Relaxed structures: InGaS2

In InGaS2, every In atom was replaced by Ag, Au or Tl. Each began in the structure of InGaS2, and the atoms and the lattice relaxed within its symmetry.

InGaS2 (P3m1), relaxed in r2SCAN+D3(BJ) (VASP):
{"group": "P3m1", "cell": {"a": 3.712, "c": 15.944}, "sites": [["Ga", "1a", 0, 0, 0.4136], ["Ga", "1b", "1/3", "2/3", 0.9144], ["In", "1a", 0, 0, 0.5776], ["In", "1b", "1/3", "2/3", 0.0784], ["S", "1b", "1/3", "2/3", 0.3504], ["S", "1b", "1/3", "2/3", 0.6568], ["S", "1c", "2/3", "1/3", 0.1576], ["S", "1c", "2/3", "1/3", 0.8512]]}

InGaS2 (P3m1), relaxed in LDA (CP2K):
{"group": "P3m1", "cell": {"a": 3.672, "c": 15.523}, "sites": [["Ga", "1a", 0, 0, 0.4117], ["Ga", "1b", "1/3", "2/3", 0.9135], ["In", "1a", 0, 0, 0.5784], ["In", "1b", "1/3", "2/3", 0.0801], ["S", "1b", "1/3", "2/3", 0.3459], ["S", "1b", "1/3", "2/3", 0.6605], ["S", "1c", "2/3", "1/3", 0.1623], ["S", "1c", "2/3", "1/3", 0.8476]]}

AgGaS2 (P3m1), unstable to distortion according to a learned potential, relaxed in r2SCAN+D3(BJ) (VASP):
{"group": "P3m1", "cell": {"a": 3.808, "c": 14.304}, "sites": [["Ag", "1a", 0, 0, 0.5936], ["Ag", "1b", "1/3", "2/3", 0.1027], ["Ga", "1a", 0, 0, 0.4194], ["Ga", "1b", "1/3", "2/3", 0.8206], ["S", "1b", "1/3", "2/3", 0.3532], ["S", "1b", "1/3", "2/3", 0.6676], ["S", "1c", "2/3", "1/3", 0.1564], ["S", "1c", "2/3", "1/3", 0.8862]]}

AgGaS2 (P3m1), unstable to distortion according to a learned potential, relaxed in PBE+D3(BJ) (VASP):
{"group": "P3m1", "cell": {"a": 3.839, "c": 14.052}, "sites": [["Ag", "1a", 0, 0, 0.5953], ["Ag", "1b", "1/3", "2/3", 0.1044], ["Ga", "1a", 0, 0, 0.4161], ["Ga", "1b", "1/3", "2/3", 0.8226], ["S", "1b", "1/3", "2/3", 0.348], ["S", "1b", "1/3", "2/3", 0.6652], ["S", "1c", "2/3", "1/3", 0.1591], ["S", "1c", "2/3", "1/3", 0.8894]]}

AuGaS2 (P3m1), unstable to distortion according to a learned potential, relaxed in r2SCAN+D3(BJ) (VASP):
{"group": "P3m1", "cell": {"a": 3.924, "c": 13.238}, "sites": [["Au", "1a", 0, 0, 0.605], ["Au", "1b", "1/3", "2/3", 0.0981], ["Ga", "1a", 0, 0, 0.418], ["Ga", "1b", "1/3", "2/3", 0.9101], ["S", "1b", "1/3", "2/3", 0.3492], ["S", "1b", "1/3", "2/3", 0.6429], ["S", "1c", "2/3", "1/3", 0.1286], ["S", "1c", "2/3", "1/3", 0.8481]]}

AuGaS2 (P3m1), unstable to distortion according to a learned potential, relaxed in PBE+D3(BJ) (VASP):
{"group": "P3m1", "cell": {"a": 3.961, "c": 12.877}, "sites": [["Au", "1a", 0, 0, 0.6082], ["Au", "1b", "1/3", "2/3", 0.1035], ["Ga", "1a", 0, 0, 0.4136], ["Ga", "1b", "1/3", "2/3", 0.9078], ["S", "1b", "1/3", "2/3", 0.3433], ["S", "1b", "1/3", "2/3", 0.6456], ["S", "1c", "2/3", "1/3", 0.1323], ["S", "1c", "2/3", "1/3", 0.8455]]}

TlGaS2 (P3m1), relaxed in LDA (CP2K):
{"group": "P3m1", "cell": {"a": 3.716, "c": 15.378}, "sites": [["Ga", "1a", 0, 0, 0.4085], ["Ga", "1b", "1/3", "2/3", 0.9102], ["S", "1b", "1/3", "2/3", 0.3447], ["S", "1b", "1/3", "2/3", 0.6664], ["S", "1c", "2/3", "1/3", 0.1683], ["S", "1c", "2/3", "1/3", 0.8465], ["Tl", "1a", 0, 0, 0.5769], ["Tl", "1b", "1/3", "2/3", 0.0785]]}

AuGaS2 (P3m1), held on the lattice of InGaS2, relaxed in r2SCAN+D3(BJ) (VASP):
{"group": "P3m1", "cell": {"a": 3.712, "c": 15.944}, "sites": [["Au", "1a", 0, 0, 0.5849], ["Au", "1b", "1/3", "2/3", 0.0746], ["Ga", "1a", 0, 0, 0.4293], ["Ga", "1b", "1/3", "2/3", 0.919], ["S", "1b", "1/3", "2/3", 0.3656], ["S", "1b", "1/3", "2/3", 0.6407], ["S", "1c", "2/3", "1/3", 0.1305], ["S", "1c", "2/3", "1/3", 0.8554]]}

AuGaS2 (P3m1), held on the lattice of InGaS2, relaxed in PBE+D3(BJ) (VASP):
{"group": "P3m1", "cell": {"a": 3.723, "c": 15.781}, "sites": [["Au", "1a", 0, 0, 0.5862], ["Au", "1b", "1/3", "2/3", 0.0768], ["Ga", "1a", 0, 0, 0.4274], ["Ga", "1b", "1/3", "2/3", 0.918], ["S", "1b", "1/3", "2/3", 0.3614], ["S", "1b", "1/3", "2/3", 0.6437], ["S", "1c", "2/3", "1/3", 0.1345], ["S", "1c", "2/3", "1/3", 0.8521]]}
